Relaxed structures: TiAu2

In TiAu2, one Ti atom in 9 was replaced by As, Sr or Rh. All runs used one cell of 27 atoms, in which the atoms and the lattice relaxed.

As substituting for Ti in TiAu2 (I4/mmm), 1 in 9, spin-polarized, relaxed in PBEsol:
{"group": "I4/mmm", "cell": {"a": 10.284, "c": 8.466}, "sites": [["As", "2a", 0, 0, 0], ["Au", "4e", 0, 0, 0.3369], ["Au", "16m", 0.1689, 0.1689, 0.165], ["Au", "16n", 0, 0.3327, 0.3347], ["Ti", "8h", 0.1663, 0.1663, 0.5], ["Ti", "8i", 0, 0.3336, 0]]}

Sr substituting for Ti in TiAu2 (I4/mmm), 1 in 9, spin-polarized, relaxed in PBEsol:
{"group": "I4/mmm", "cell": {"a": 10.375, "c": 8.536}, "sites": [["Au", "4e", 0, 0, 0.3411], ["Au", "16m", 0.1721, 0.1721, 0.1649], ["Au", "16n", 0, 0.3304, 0.3338], ["Sr", "2a", 0, 0, 0], ["Ti", "8h", 0.166, 0.166, 0.5], ["Ti", "8i", 0, 0.3379, 0]]}

Rh substituting for Ti in TiAu2 (I4/mmm), 1 in 9, spin-polarized, relaxed in PBEsol:
{"group": "I4/mmm", "cell": {"a": 10.215, "c": 8.481}, "sites": [["Au", "4e", 0, 0, 0.337], ["Au", "16m", 0.1692, 0.1692, 0.1653], ["Au", "16n", 0, 0.3339, 0.3365], ["Rh", "2a", 0, 0, 0], ["Ti", "8h", 0.166, 0.166, 0.5], ["Ti", "8i", 0, 0.327, 0]]}
